Relaxed structures: Pt4CuAl7

One point defect at a time was put into Pt4CuAl7: Cu-on-Al antisite (site 1 of 7); Pt vacancy (site 3 of 4); O interstitial. The perfect cell has 48 atoms. Its lattice was held, and the atoms relaxed.

Pt4CuAl7 (R3m), relaxed in r2SCAN:
{"group": "R3m", "cell": {"a": 4.155, "c": 40.83}, "sites": [["Al", "3a", 0, 0, 0.0622], ["Al", "3a", 0, 0, 0.1891], ["Al", "3a", 0, 0, 0.3125], ["Al", "3a", 0, 0, 0.4381], ["Al", "3a", 0, 0, 0.6873], ["Al", "3a", 0, 0, 0.8128], ["Al", "3a", 0, 0, 0.9356], ["Cu", "3a", 0, 0, 0.5622], ["Pt", "3a", 0, 0, 0.2511], ["Pt", "3a", 0, 0, 0.4998], ["Pt", "3a", 0, 0, 0.75], ["Pt", "3a", 0, 0, 0.9994]]}

Pt4CuAl7 (R3m), relaxed in PBEsol:
{"group": "R3m", "cell": {"a": 4.147, "c": 40.776}, "sites": [["Al", "3a", 0, 0, 0.0621], ["Al", "3a", 0, 0, 0.1895], ["Al", "3a", 0, 0, 0.3124], ["Al", "3a", 0, 0, 0.4381], ["Al", "3a", 0, 0, 0.6873], ["Al", "3a", 0, 0, 0.8128], ["Al", "3a", 0, 0, 0.9352], ["Cu", "3a", 0, 0, 0.5623], ["Pt", "3a", 0, 0, 0.2512], ["Pt", "3a", 0, 0, 0.4999], ["Pt", "3a", 0, 0, 0.75], ["Pt", "3a", 0, 0, 0.9993]]}

A neutral Cu-on-Al antisite (site 1 of 7) in Pt4CuAl7 (R3m), 48-atom cell, relaxed in r2SCAN:
{"group": "R3m", "cell": {"a": 8.309, "c": 40.83}, "sites": [["Al", "3a", 0, 0, 0.0647], ["Al", "3a", 0, 0, 0.1874], ["Al", "3a", 0, 0, 0.3129], ["Al", "3a", 0, 0, 0.5619], ["Al", "3a", 0, 0, 0.8103], ["Al", "3a", 0, 0, 0.938], ["Al", "9b", 0.0001, 0.5001, 0.1873], ["Al", "9b", 0.0002, 0.5001, 0.9378], ["Al", "9b", 0.0002, 0.5001, 0.8108], ["Al", "9b", 0.0005, 0.5002, 0.5619], ["Al", "9b", 0.0012, 0.5006, 0.6876], ["Al", "9b", 0.0028, 0.5014, 0.313], ["Al", "9b", 0.1685, 0.337, 0.3974], ["Cu", "3a", 0, 0, 0.4377], ["Cu", "3a", 0, 0, 0.6873], ["Cu", "9b", 0.1674, 0.3347, 0.771], ["Pt", "3a", 0, 0, 0.0006], ["Pt", "3a", 0, 0, 0.2501], ["Pt", "3a", 0, 0, 0.5001], ["Pt", "3a", 0, 0, 0.7496], ["Pt", "9b", 0, 0.5, 0.5002], ["Pt", "9b", 0.0003, 0.5002, 0.2501], ["Pt", "9b", 0.0036, 0.5018, 0.0005], ["Pt", "9b", 0.1673, 0.3346, 0.0821]]}

A neutral Cu-on-Al antisite (site 1 of 7) in Pt4CuAl7 (R3m), 48-atom cell, relaxed in PBEsol:
{"group": "R3m", "cell": {"a": 8.293, "c": 40.776}, "sites": [["Al", "3a", 0, 0, 0.0651], ["Al", "3a", 0, 0, 0.1873], ["Al", "3a", 0, 0, 0.3129], ["Al", "3a", 0, 0, 0.562], ["Al", "3a", 0, 0, 0.81], ["Al", "3a", 0, 0, 0.9381], ["Al", "9b", 0, 0.5, 0.1873], ["Al", "9b", 0, 0.5, 0.8104], ["Al", "9b", 0.0005, 0.5002, 0.9379], ["Al", "9b", 0.0005, 0.5003, 0.5619], ["Al", "9b", 0.0011, 0.5006, 0.6876], ["Al", "9b", 0.004, 0.502, 0.3132], ["Al", "9b", 0.1689, 0.3377, 0.3976], ["Cu", "3a", 0, 0, 0.4377], ["Cu", "3a", 0, 0, 0.6873], ["Cu", "9b", 0.1674, 0.3348, 0.7709], ["Pt", "3a", 0, 0, 0.0006], ["Pt", "3a", 0, 0, 0.2501], ["Pt", "3a", 0, 0, 0.5001], ["Pt", "3a", 0, 0, 0.7495], ["Pt", "9b", 0.0001, 0.5, 0.5001], ["Pt", "9b", 0.0003, 0.5002, 0.2502], ["Pt", "9b", 0.0036, 0.5018, 0.0006], ["Pt", "9b", 0.1675, 0.3349, 0.082]]}

A neutral Pt vacancy (site 3 of 4) in Pt4CuAl7 (R3m), 48-atom cell, relaxed in r2SCAN:
{"group": "R3m", "cell": {"a": 8.309, "c": 40.83}, "sites": [["Al", "3a", 0, 0, 0.0647], ["Al", "3a", 0, 0, 0.1876], ["Al", "3a", 0, 0, 0.3128], ["Al", "3a", 0, 0, 0.5613], ["Al", "3a", 0, 0, 0.6868], ["Al", "3a", 0, 0, 0.8096], ["Al", "3a", 0, 0, 0.9372], ["Al", "9b", 0.0002, 0.5001, 0.9379], ["Al", "9b", 0.0014, 0.5007, 0.688], ["Al", "9b", 0.0017, 0.5008, 0.0645], ["Al", "9b", 0.1667, 0.3335, 0.1444], ["Al", "9b", 0.1673, 0.3346, 0.8952], ["Al", "9b", 0.1676, 0.3351, 0.6452], ["Al", "9b", 0.1676, 0.3353, 0.5197], ["Cu", "3a", 0, 0, 0.4472], ["Cu", "9b", 0.0022, 0.5011, 0.4373], ["Pt", "3a", 0, 0, 0.0003], ["Pt", "3a", 0, 0, 0.2502], ["Pt", "3a", 0, 0, 0.7478], ["Pt", "9b", 0.0003, 0.5001, 0.0005], ["Pt", "9b", 0.0027, 0.5013, 0.2488], ["Pt", "9b", 0.1671, 0.3342, 0.8334], ["Pt", "9b", 0.1692, 0.3383, 0.0831]]}

A neutral Pt vacancy (site 3 of 4) in Pt4CuAl7 (R3m), 48-atom cell, relaxed in PBEsol:
{"group": "R3m", "cell": {"a": 8.293, "c": 40.776}, "sites": [["Al", "3a", 0, 0, 0.0652], ["Al", "3a", 0, 0, 0.1875], ["Al", "3a", 0, 0, 0.3129], ["Al", "3a", 0, 0, 0.5605], ["Al", "3a", 0, 0, 0.6869], ["Al", "3a", 0, 0, 0.8094], ["Al", "3a", 0, 0, 0.9372], ["Al", "9b", 0.0004, 0.5002, 0.1862], ["Al", "9b", 0.0016, 0.5008, 0.6882], ["Al", "9b", 0.0016, 0.5008, 0.0649], ["Al", "9b", 0.1668, 0.3335, 0.2713], ["Al", "9b", 0.1671, 0.3343, 0.8951], ["Al", "9b", 0.1675, 0.335, 0.6453], ["Al", "9b", 0.1679, 0.3358, 0.1443], ["Cu", "3a", 0, 0, 0.4465], ["Cu", "9b", 0.0021, 0.5011, 0.4373], ["Pt", "3a", 0, 0, 0.0004], ["Pt", "3a", 0, 0, 0.2503], ["Pt", "3a", 0, 0, 0.7478], ["Pt", "9b", 0.0003, 0.5002, 0.0007], ["Pt", "9b", 0.0028, 0.5014, 0.2488], ["Pt", "9b", 0.167, 0.3341, 0.8333], ["Pt", "9b", 0.1691, 0.3382, 0.0832]]}

A neutral O interstitial in Pt4CuAl7 (R3m), 48-atom cell, relaxed in r2SCAN:
49
Lattice="8.3093 0 0 4.1547 -7.1961 0 0 -4.7974 -13.6101" pbc="T T T"
Pt 2.245 -8.298 -13.289
Al 6.231 -10.794 -12.716
Al 10.402 -10.826 -12.708
Al 8.289 -7.166 -12.708
Al 4.244 -7.144 -12.61
Al 6.288 -8.37 -11.037
Al 4.204 -4.762 -11.037
Al 8.363 -4.766 -11.046
Al 10.506 -8.326 -10.895
Pt 6.281 -10.766 -10.19
Pt 10.442 -10.751 -10.175
Pt 8.374 -7.17 -10.175
Pt 4.267 -7.131 -10.071
Al 4.225 -9.568 -9.3
Al 8.349 -9.572 -9.311
Al 2.136 -5.949 -9.3
Al 6.34 -5.934 -9.312
Al 4.187 -7.178 -7.561
Al 8.347 -7.195 -7.624
Al 2.121 -3.573 -7.637
Al 6.252 -3.566 -7.624
Pt 4.185 -9.572 -6.803
Pt 8.334 -9.58 -6.791
Pt 2.113 -5.982 -6.803
Pt 6.268 -5.976 -6.817
Al 8.361 -4.768 -6.033
Al 6.259 -8.403 -5.865
Al 10.403 -8.386 -5.882
Al 4.162 -4.77 -5.865
Cu 5.861 -6.211 -4.342
Cu 10.21 -6.07 -4.27
Cu 8.158 -2.515 -4.27
Cu 4.043 -2.463 -4.235
Pt 7.914 -5.026 -3.638
Pt 6.134 -1.256 -3.363
Pt 3.988 -4.858 -3.324
Pt 1.941 -1.313 -3.324
Al 1.776 -3.772 -3.005
Al 4.045 -7.259 -2.618
Al 8.199 -7.329 -2.648
Al 6.062 -3.627 -2.648
O 9.483 -4.12 -1.401
Al 8.003 -4.974 -1.091
Al 6.214 -1.21 -0.855
Al 4.159 -4.803 -0.82
Al 2.075 -1.193 -0.82
Pt 12.452 -7.203 -0.027
Pt 6.235 -3.594 -0.001
Pt 4.16 0 -0.001

A neutral O interstitial in Pt4CuAl7 (R3m), 48-atom cell, relaxed in PBEsol:
49
Lattice="8.2934 0 0 4.1467 -7.1823 0 0 -4.7882 -13.592" pbc="T T T"
Pt 2.228 -8.29 -13.273
Al 6.209 -10.78 -12.705
Al 10.368 -10.8 -12.699
Al 8.271 -7.168 -12.699
Al 4.231 -7.134 -12.591
Al 6.277 -8.353 -11.023
Al 4.198 -4.753 -11.023
Al 8.345 -4.759 -11.038
Al 10.489 -8.309 -10.875
Pt 6.27 -10.745 -10.181
Pt 10.424 -10.731 -10.163
Pt 8.359 -7.154 -10.163
Pt 4.265 -7.114 -10.055
Al 8.338 -9.551 -9.299
Al 4.221 -9.547 -9.288
Al 2.136 -5.935 -9.288
Al 6.333 -5.92 -9.287
Al 8.349 -7.17 -7.611
Al 2.133 -3.556 -7.629
Al 6.259 -3.549 -7.611
Al 4.205 -7.148 -7.546
Pt 8.337 -9.551 -6.78
Pt 4.198 -9.539 -6.791
Pt 2.131 -5.96 -6.791
Pt 6.283 -5.949 -6.79
Al 8.376 -4.74 -6.006
Al 10.403 -8.359 -5.861
Al 6.269 -8.378 -5.84
Al 4.172 -4.747 -5.84
Cu 5.828 -6.212 -4.333
Cu 10.177 -6.066 -4.264
Cu 8.129 -2.518 -4.264
Cu 4.023 -2.466 -4.228
Pt 7.876 -5.029 -3.632
Pt 6.11 -1.26 -3.358
Pt 3.967 -4.856 -3.319
Pt 1.924 -1.319 -3.319
Al 1.755 -3.775 -3.027
Al 8.171 -7.322 -2.657
Al 6.038 -3.627 -2.657
Al 4.025 -7.253 -2.629
O 9.469 -4.109 -1.398
Al 7.98 -4.969 -1.094
Al 6.192 -1.213 -0.859
Al 4.131 -4.789 -0.825
Al 2.065 -1.21 -0.825
Pt 6.211 -3.591 -0.003
Pt 4.142 -0.008 -0.003
Pt 8.273 -0.012 -0.033
